Computed properties of ZnCoTe2O6 (P21/c)

ZnCoTe2O6 was derived from CoTeO3 (Pnma) by replacing 50% of the Co by Zn in an ordered pattern.

Our DFT code relaxed the cell in HSE06, with our DFT code's soft PAW datasets, plane waves to 420 eV, Gaussian smearing of 0.02 eV, and energies, forces and stresses corrected to twice the k-points along each axis by r2SCAN's change. That geometry also served for PBEsol+SOC (VASP). A copy was also relaxed with r2SCAN (our DFT code).

Computing times, on virtual CPUs of a shared AMD EPYC server
Method | k-points | One run
HSE06 (our DFT code) | 3×2×3 | 2 min on 2 CPUs
r2SCAN (our DFT code) | 4×3×4 | 3.1 min on 2 CPUs
PBEsol+SOC (VASP) | 4×3×4 | not given
r2SCAN+rVV10 (our DFT code) | 4×3×4 | 59 s on 2 CPUs
PBE0 (our DFT code) | 3×2×3 | 2.3 min on 2 CPUs
PBEsol+DMFT (w2dynamics) | 6×6×6 | not given
One run is the wall time to compute the 20-atom cell from scratch, at fixed geometry with those k-points, plus any analysis of its bands, orbitals and charges, which differs between methods. Semilocal runs correct the energies, forces and stresses of HSE06 (our DFT code) and PBE0 (our DFT code) for a coarse k-mesh, and a single run's time leaves them out. DMFT's k-points and times are for primitive cells, which can have fewer atoms, and one run covers its bands and all the iterations of its loop.

The HSE06 k-mesh is coarse, which can put its gap about 0.1 eV off. Bulk ZnCoTe2O6 was computed with parallel spins. At its relaxed geometry under PBEsol, one antiparallel start ends within 15 meV per magnetic atom, so the true order is left open.

Property | HSE06 | r2SCAN | PBEsol+SOC
Band gap (eV) | 3.84 | 1.54 | 0.22
Formation energy (eV/atom) | −1.160 | −1.173 | n/a
Spin moment per atom (μB) | 0.30 | 0.30 | 0.30
Volume per atom (Å³) | 12.19 | 12.12 | n/a

Dynamical mean-field theory (PBEsol+DMFT in w2dynamics; U = 8.1 eV and J = 0.88 eV on Co d; a static U of 8 eV on O p and 2 eV on Te p) describes the paramagnet at 600 K. Such results depend on U and J. The paramagnet is an insulator, but the Monte Carlo doesn't settle the size of its gap. It has unscreened d moments of up to 2.9 μB.

At 0 K, PBEsol in our DFT code finds no imaginary vibration at the zone centre.

The crystal is monoclinic (P21/c). Its primitive cell in extended XYZ format, in Å:
20
Lattice="6.0114 0 0 0 7.5483 0.0123 0 0.009 5.3741" pbc="T T T"
O 2.683 1.885 3.578
O 3.328 5.672 1.808
O 0.323 5.655 0.897
O 5.689 1.903 4.489
O 1.105 4.264 3.393
O 4.906 3.293 1.993
O 1.89 3.259 0.698
O 4.122 4.298 4.689
O 4.111 7.071 4.686
O 1.901 0.486 0.7
O 4.895 0.52 1.996
O 1.116 7.038 3.391
Zn 0 0 0
Zn 3.006 3.779 2.693
Co 3.006 0.004 2.687
Co 0 3.774 0.006
Te 0.043 1.902 2.63
Te 5.968 5.655 2.756
Te 2.963 5.681 5.324
Te 3.049 1.876 0.063